Computed properties of Ta8Nb2Ni (C2/m)

This crystal was built from Ta8Nb2Pd (C2/m) by replacing Pd by Ni.

The geometry is from r2SCAN (VASP, 450 eV cutoff) under symmetry constraints. Values from PBEsol (VASP) and the machine-learned potential PET-OMat-S follow a separate relaxation.

Computing times, on virtual CPUs of a shared AMD EPYC server
Method | k-points | One run
r2SCAN (VASP) | 10×5×10 | 8.3 min on 16 CPUs
PBEsol (VASP) | 10×5×10 | 3.2 min on 16 CPUs
PET-OMat-S | n/a | under 1 s on 1 CPU
One run is the wall time to compute the 11-atom cell from scratch, at fixed geometry with those k-points, plus any analysis of its bands, orbitals and charges, which differs between methods.

The properties listed below are for a state with no moment on Ni. The density of states is a broadened average over interpolated bands, and can be 20% or more from the value at the Fermi level itself.

{"space_group": "C2/m (No. 12)", "abc_angstrom": [16.503, 3.304, 7.259], "angles": [90, 104.9, 90], "sites": [["Nb", "4i", 0.2727, 0, 0.3646], ["Ni", "2a", 0, 0, 0], ["Ta", "4i", 0.0901, 0, 0.4556], ["Ta", "4i", 0.818, 0, 0.093], ["Ta", "4i", 0.6325, 0, 0.1745], ["Ta", "4i", 0.4568, 0, 0.2658]]}

Property | r2SCAN | PBEsol | PET-OMat-S
Formation energy (eV/atom) | −0.009 | −0.017 | −0.021
Volume per atom (Å³) | 17.39 | 16.99 | 17.63
Bulk modulus (GPa) | n/a | n/a | 189
Density of states within 0.4 eV of E_F (states/eV per atom) | 1.03 | 1.06 | n/a

It has no band gap in r2SCAN, and the states at the Fermi level are mainly Ta d.

At 0 K, PET-OMat-S finds it unstable, with imaginary vibration in a supercell of 44 atoms (down to 56i cm⁻¹).